Sc2ReO5 (P4/n)

This crystal was modelled from Y2ReO5 (P4/n) by replacing Y by Sc.

The DFT code relaxed the cell in PBEsol, with the DFT code's soft PAW datasets, plane waves to 420 eV, Gaussian smearing of 0.02 eV. That geometry also served for the hybrid HSE06. A copy was also relaxed with the machine-learned potential MACE-MPA-0.

Computing times, on virtual CPUs of a shared Intel Xeon (Granite Rapids) server
Method | k-points | One run
PBEsol | 3×3×4 | 94 s on 2 CPUs
r2SCAN+D3(BJ) | 3×3×4 | 74 s on 2 CPUs
HSE06 | 2×2×2 | 4.4 min on 4 CPUs
MACE-MPA-0 | n/a | 2.4 s on 1 CPU
One run is the wall time to compute the 32-atom cell from scratch, at fixed geometry with those k-points, plus any analysis of its bands, orbitals and charges, which differs between methods.

A machine-learned potential finds that this structure, once disturbed, distorts and gains at least 6 meV per atom. Spin-orbit coupling is left out of the properties listed below, though the crystal holds Re.

Property | PBEsol | HSE06 | MACE-MPA-0
Band gap (eV) | 0.63 | 1.45 | n/a
Formation energy (eV/atom) | −2.712 | n/a | −2.767
Volume per atom (Å³) | 10.87 | n/a | 11.52
Harmonic-mean hole mass (m_e) | 1.68 | n/a | n/a
Highest TO phonon at Γ (cm⁻¹) | 806 | n/a | 756

In PBEsol the gap is direct; the valence edge is mainly O p and Re d; the conduction edge is mainly Re d and O p.

At 0 K, PBEsol finds it unstable against strain.

{"space_group": "P4/n (No. 85, origin choice 1)", "abc_angstrom": [8.12, 8.12, 5.274], "angles": [90, 90, 90], "sites": [["O", "8g", 0.289, 0.0992, 0.4009], ["O", "8g", 0.1038, 0.2929, 0.085], ["O", "2b", 0, 0, 0.5], ["O", "2a", 0, 0, 0], ["Sc", "8g", 0.3636, 0.3516, 0.2514], ["Re", "2c", 0.5, 0, 0.4513], ["Re", "2c", 0, 0.5, 0.1309]]}

Sc has 8 O at 2.10 to 2.56 Å.